Relaxed structures: IrCuAl6

Hydrostatic pressure was applied to IrCuAl6. The atoms and the lattice relaxed at each pressure.

IrCuAl6 (P-6m2), unstable to distortion according to a learned potential, relaxed in PBE (Quantum ESPRESSO):
{"group": "P-6m2", "cell": {"a": 4.34, "c": 7.665}, "sites": [["Al", "1e", "2/3", "1/3", 0], ["Al", "1f", "2/3", "1/3", 0.5], ["Al", "2g", 0, 0, 0.1741], ["Al", "2h", "1/3", "2/3", 0.3291], ["Cu", "1b", 0, 0, 0.5], ["Ir", "1c", "1/3", "2/3", 0]]}

IrCuAl6 (P-6m2), unstable to distortion according to a learned potential, relaxed in revPBE (GPAW):
{"group": "P-6m2", "cell": {"a": 4.364, "c": 7.709}, "sites": [["Al", "1e", "2/3", "1/3", 0], ["Al", "1f", "2/3", "1/3", 0.5], ["Al", "2g", 0, 0, 0.1738], ["Al", "2h", "1/3", "2/3", 0.3287], ["Cu", "1b", 0, 0, 0.5], ["Ir", "1c", "1/3", "2/3", 0]]}

IrCuAl6 (P-6m2), unstable to distortion according to a learned potential, relaxed in revTPSS (VASP):
{"group": "P-6m2", "cell": {"a": 4.302, "c": 7.595}, "sites": [["Al", "1e", "2/3", "1/3", 0], ["Al", "1f", "2/3", "1/3", 0.5], ["Al", "2g", 0, 0, 0.174], ["Al", "2h", "1/3", "2/3", 0.3289], ["Cu", "1b", 0, 0, 0.5], ["Ir", "1c", "1/3", "2/3", 0]]}

IrCuAl6 (P-6m2), at 2.5 GPa, relaxed in PBE (Quantum ESPRESSO):
{"group": "P-6m2", "cell": {"a": 4.31, "c": 7.61}, "sites": [["Al", "1e", "2/3", "1/3", 0], ["Al", "1f", "2/3", "1/3", 0.5], ["Al", "2g", 0, 0, 0.1743], ["Al", "2h", "1/3", "2/3", 0.3294], ["Cu", "1b", 0, 0, 0.5], ["Ir", "1c", "1/3", "2/3", 0]]}

IrCuAl6 (P-6m2), at 2.5 GPa, relaxed in revTPSS (VASP):
{"group": "P-6m2", "cell": {"a": 4.275, "c": 7.547}, "sites": [["Al", "1e", "2/3", "1/3", 0], ["Al", "1f", "2/3", "1/3", 0.5], ["Al", "2g", 0, 0, 0.1742], ["Al", "2h", "1/3", "2/3", 0.3292], ["Cu", "1b", 0, 0, 0.5], ["Ir", "1c", "1/3", "2/3", 0]]}

IrCuAl6 (P-6m2), at 5 GPa, relaxed in PBE (Quantum ESPRESSO):
{"group": "P-6m2", "cell": {"a": 4.282, "c": 7.559}, "sites": [["Al", "1e", "2/3", "1/3", 0], ["Al", "1f", "2/3", "1/3", 0.5], ["Al", "2g", 0, 0, 0.1745], ["Al", "2h", "1/3", "2/3", 0.3296], ["Cu", "1b", 0, 0, 0.5], ["Ir", "1c", "1/3", "2/3", 0]]}

IrCuAl6 (P-6m2), at 5 GPa, relaxed in revTPSS (VASP):
{"group": "P-6m2", "cell": {"a": 4.25, "c": 7.503}, "sites": [["Al", "1e", "2/3", "1/3", 0], ["Al", "1f", "2/3", "1/3", 0.5], ["Al", "2g", 0, 0, 0.1744], ["Al", "2h", "1/3", "2/3", 0.3294], ["Cu", "1b", 0, 0, 0.5], ["Ir", "1c", "1/3", "2/3", 0]]}

IrCuAl6 (P-6m2), at 10 GPa, relaxed in PBE (Quantum ESPRESSO):
{"group": "P-6m2", "cell": {"a": 4.235, "c": 7.477}, "sites": [["Al", "1e", "2/3", "1/3", 0], ["Al", "1f", "2/3", "1/3", 0.5], ["Al", "2g", 0, 0, 0.1747], ["Al", "2h", "1/3", "2/3", 0.33], ["Cu", "1b", 0, 0, 0.5], ["Ir", "1c", "1/3", "2/3", 0]]}

IrCuAl6 (P-6m2), at 10 GPa, relaxed in revPBE (GPAW):
{"group": "P-6m2", "cell": {"a": 4.257, "c": 7.514}, "sites": [["Al", "1e", "2/3", "1/3", 0], ["Al", "1f", "2/3", "1/3", 0.5], ["Al", "2g", 0, 0, 0.1745], ["Al", "2h", "1/3", "2/3", 0.3298], ["Cu", "1b", 0, 0, 0.5], ["Ir", "1c", "1/3", "2/3", 0]]}

IrCuAl6 (P-6m2), at 10 GPa, relaxed in revTPSS (VASP):
{"group": "P-6m2", "cell": {"a": 4.206, "c": 7.424}, "sites": [["Al", "1e", "2/3", "1/3", 0], ["Al", "1f", "2/3", "1/3", 0.5], ["Al", "2g", 0, 0, 0.1747], ["Al", "2h", "1/3", "2/3", 0.3298], ["Cu", "1b", 0, 0, 0.5], ["Ir", "1c", "1/3", "2/3", 0]]}
